Relaxed structures: CrFe5Cu2

In CrFe5Cu2, every Cu atom was replaced by Zn or Pd. Each began in the structure of CrFe5Cu2, and the atoms and the lattice relaxed within its symmetry.

CrFe5Cu2 (I4/mmm), spin-polarized, relaxed in PBEsol (VASP) (doubtful):
{"group": "I4/mmm", "cell": {"a": 3.497, "c": 14.188}, "sites": [["Cr", "2a", 0, 0, 0], ["Cu", "4e", 0, 0, 0.2503], ["Fe", "2b", 0, 0, 0.5], ["Fe", "8g", 0, 0.5, 0.1198]]}

CrFe5Cu2 (I4/mmm), spin-polarized, relaxed in rVV10 (our DFT code) (doubtful):
{"group": "I4/mmm", "cell": {"a": 3.574, "c": 14.455}, "sites": [["Cr", "2a", 0, 0, 0], ["Cu", "4e", 0, 0, 0.2503], ["Fe", "2b", 0, 0, 0.5], ["Fe", "8g", 0, 0.5, 0.1201]]}

CrFe5Zn2 (I4/mmm), spin-polarized, relaxed in rVV10 (our DFT code) (doubtful):
{"group": "I4/mmm", "cell": {"a": 3.623, "c": 14.422}, "sites": [["Cr", "2a", 0, 0, 0], ["Fe", "2b", 0, 0, 0.5], ["Fe", "8g", 0, 0.5, 0.1177], ["Zn", "4e", 0, 0, 0.2502]]}

CrFe5Zn2 (I4/mmm), spin-polarized, relaxed in r2SCAN (our DFT code) (doubtful):
{"group": "I4/mmm", "cell": {"a": 3.565, "c": 15.607}, "sites": [["Cr", "2a", 0, 0, 0], ["Fe", "2b", 0, 0, 0.5], ["Fe", "8g", 0, 0.5, 0.1251], ["Zn", "4e", 0, 0, 0.2513]]}

CrFe5Pd2 (I4/mmm), spin-polarized, relaxed in rVV10 (our DFT code) (doubtful):
{"group": "I4/mmm", "cell": {"a": 3.742, "c": 14.492}, "sites": [["Cr", "2a", 0, 0, 0], ["Fe", "2b", 0, 0, 0.5], ["Fe", "8g", 0, 0.5, 0.1151], ["Pd", "4e", 0, 0, 0.2513]]}

CrFe5Pd2 (I4/mmm), spin-polarized, relaxed in r2SCAN (our DFT code) (doubtful):
{"group": "I4/mmm", "cell": {"a": 3.868, "c": 14.272}, "sites": [["Cr", "2a", 0, 0, 0], ["Fe", "2b", 0, 0, 0.5], ["Fe", "8g", 0, 0.5, 0.1219], ["Pd", "4e", 0, 0, 0.2479]]}

CrFe5Pd2 (I4/mmm), held on the lattice of CrFe5Cu2, spin-polarized, relaxed in PBEsol (VASP) (doubtful):
{"group": "I4/mmm", "cell": {"a": 3.497, "c": 14.183}, "sites": [["Cr", "2a", 0, 0, 0], ["Fe", "2b", 0, 0, 0.5], ["Fe", "8g", 0, 0.5, 0.1151], ["Pd", "4e", 0, 0, 0.2512]]}

CrFe5Pd2 (I4/mmm), held on the lattice of CrFe5Cu2, spin-polarized, relaxed in rVV10 (our DFT code) (doubtful):
{"group": "I4/mmm", "cell": {"a": 3.574, "c": 14.455}, "sites": [["Cr", "2a", 0, 0, 0], ["Fe", "2b", 0, 0, 0.5], ["Fe", "8g", 0, 0.5, 0.1148], ["Pd", "4e", 0, 0, 0.2512]]}

CrFe5Pd2 (I4/mmm), held on the lattice of CrFe5Cu2, spin-polarized, relaxed in r2SCAN (our DFT code) (doubtful):
{"group": "I4/mmm", "cell": {"a": 3.534, "c": 15.419}, "sites": [["Cr", "2a", 0, 0, 0], ["Fe", "2b", 0, 0, 0.5], ["Fe", "8g", 0, 0.5, 0.1219], ["Pd", "4e", 0, 0, 0.2515]]}
